Monoclinic Mo2WNi3AlGe2 from first principles

Mo2WNi3AlGe2 was derived from Ti2WCo3Ge3 (Amm2; itself made from TiCoGe by substitution) by replacing 33.3% of the Ge by Al in an ordered pattern, then replacing Ti by Mo, then replacing Co by Ni.

The geometry is from r2SCAN (our DFT code, 500 eV cutoff) under symmetry constraints. Single-point runs followed with the hybrid HSE06 (our DFT code). Values from PBEsol (our DFT code) and the machine-learned potential SevenNet-0 follow a separate relaxation.

Computing times, on virtual CPUs of a shared Intel Xeon server
Method | k-points | One run
r2SCAN (our DFT code) | 9×6×6 | 2.9 min on 2 CPUs
r2SCAN (GPAW) | 9×6×6 | not given
PBEsol (our DFT code) | 9×6×6 | 3.2 min on 1 CPU
r2SCAN+rVV10 (our DFT code) | 9×6×6 | 2.9 min on 1 CPU
HSE06 (our DFT code) | 9×6×6 | 2.9 min on 8 CPUs
SevenNet-0 | n/a | under 1 s on 1 CPU
One run is the wall time to compute the 9-atom cell from scratch, at fixed geometry with those k-points, plus any analysis of its bands, orbitals and charges, which differs between methods.

The properties listed below are for a state with no moment on Ni. HSE06 tends to make a metal's bands too wide and its moments too large, so a GGA is often nearer to measurement. The density of states is a broadened average over interpolated bands, and can be 20% or more from the value at the Fermi level itself.

Formation energy (eV/atom): r2SCAN gives −0.086, PBEsol gives −0.142, SevenNet-0 gives −0.194
Volume per atom (Å³): r2SCAN gives 13.37, PBEsol gives 13.23, SevenNet-0 gives 13.71
Bulk modulus (GPa): SevenNet-0 gives 198
Density of states at E_F (states/eV per atom): r2SCAN gives 0.80, HSE06 gives 0.47, PBEsol gives 0.89

It has no band gap in r2SCAN, and the states at the Fermi level are mainly Mo d and Ni d. It has none in HSE06 either.

At 0 K, SevenNet-0 finds it unstable, with imaginary vibration in a supercell of 72 atoms (down to 44i cm⁻¹).

data_Mo2WNi3AlGe2
_symmetry_space_group_name_H-M 'Pm'
_symmetry_Int_Tables_number 6
_cell_length_a 6.117
_cell_length_b 3.71
_cell_length_c 6.121
_cell_angle_alpha 90
_cell_angle_beta 119.97
_cell_angle_gamma 90
loop_
_atom_site_label
_atom_site_fract_x
_atom_site_fract_y
_atom_site_fract_z
Mo1 0.4174 0.5 0.0012
Mo2 0.5835 0.5 0.5817
Ni1 0.7552 0 0.0026
Ni2 0.0013 0 0.7498
Ni3 0.2435 0 0.2491
Al1 0.3378 0 0.6701
Ge1 0.6628 0 0.3322
Ge2 0.9995 0.5 0.9973
W1 0.999 0.5 0.4161